Relaxed structures: SiO2

In SiO2, one Si atom in 8 was replaced by B or Ga. All runs used one cell of 24 atoms, in which the atoms and the lattice relaxed.

B substituting for Si in SiO2 (P41212), 1 in 8, spin-polarized, relaxed in PBEsol (VASP):
{"group": "C2", "cell": {"a": 15.313, "b": 7.02, "c": 6.998, "beta": 116.93}, "sites": [["B", "2b", 0, 0.4504, 0.5], ["O", "4c", 0.0231, 0.3252, 0.3622], ["O", "4c", 0.0396, 0.8165, 0.8693], ["O", "4c", 0.0836, 0.5663, 0.635], ["O", "4c", 0.0886, 0.0844, 0.1683], ["O", "4c", 0.1541, 0.4389, 0.2346], ["O", "4c", 0.1606, 0.9055, 0.7078], ["O", "4c", 0.2115, 0.2033, 0.5582], ["O", "4c", 0.2175, 0.6603, 0.0233], ["Si", "2a", 0, 0.9525, 0], ["Si", "4c", 0.1192, 0.2629, 0.3336], ["Si", "4c", 0.1232, 0.7358, 0.81], ["Si", "4c", 0.2498, 0.5497, 0.2483]]}

Ga substituting for Si in SiO2 (P41212), 1 in 8, spin-polarized, relaxed in PBEsol (VASP):
{"group": "C2", "cell": {"a": 15.885, "b": 7.266, "c": 7.26, "beta": 116.98}, "sites": [["Ga", "2b", 0, 0.4589, 0.5], ["O", "4c", 0.0303, 0.8237, 0.8578], ["O", "4c", 0.0344, 0.3114, 0.3442], ["O", "4c", 0.091, 0.0772, 0.1468], ["O", "4c", 0.1003, 0.5977, 0.6715], ["O", "4c", 0.1651, 0.936, 0.7681], ["O", "4c", 0.1698, 0.4034, 0.2406], ["O", "4c", 0.2046, 0.6916, 0.0639], ["O", "4c", 0.2073, 0.1586, 0.5343], ["Si", "2a", 0, 0.954, 0], ["Si", "4c", 0.1243, 0.7592, 0.8392], ["Si", "4c", 0.1246, 0.2398, 0.3199], ["Si", "4c", 0.2496, 0.045, 0.7487]]}
